Monoclinic NiAu2AgSn4 from first principles

This crystal was derived from CoAu2AgSn4 (P2/m; itself made from PdAuSn2 by substitution) by replacing Co by Ni.

We optimised the atoms and lattice with plane-wave PBEsol in GPAW, keeping the symmetry. For comparison we relaxed it with the machine-learned potential SevenNet-l3i5 and PBE (VASP).

Computing times, on virtual CPUs of a shared server
Method | k-points | One run
PBEsol (GPAW) | 8×10×6 | 4.4 min on 8 CPUs
PBE (VASP) | 8×10×6 | not given
r2SCAN (VASP) | 8×10×6 | not given
SevenNet-l3i5 | n/a | under 1 s on 1 CPU
One run is the wall time to compute the 8-atom cell from scratch, at fixed geometry with those k-points, plus any analysis of its bands, orbitals and charges, which differs between methods.

The density of states is a broadened average over interpolated bands, and can be 20% or more from the value at the Fermi level itself. The properties listed below are for a state with no moment on Ni.

The crystal is monoclinic (P2/m). Its primitive cell in JSON:
{"lattice_angstrom": [[0.0, -0.1276, 5.4386], [-4.1625, 0.0, 0.0], [0.0, -7.361, -0.0301]], "species": ["Ni", "Ag", "Sn", "Sn", "Sn", "Sn", "Au", "Au"], "fractional": [[0.0, 0.5, 0.5], [0.0, 0.0, 0.0], [0.2409, 0.5, 0.1845], [0.7829, 0.0, 0.3489], [0.2171, 0.0, 0.6511], [0.7591, 0.5, 0.8155], [0.5, 0.0, 0.0], [0.5, 0.5, 0.5]]}

At 0 K, SevenNet-l3i5 finds no imaginary vibration in a supercell of 32 atoms.

Formation energy (eV/atom): PBEsol gives −0.187, SevenNet-l3i5 gives −0.153, PBE gives −0.152
Volume per atom (Å³): PBEsol gives 20.83, SevenNet-l3i5 gives 22.18, PBE gives 21.99
Bulk modulus (GPa): SevenNet-l3i5 gives 68
Density of states at E_F (states/eV per atom): PBEsol gives 0.36, PBE gives 0.39

It has no band gap in PBEsol.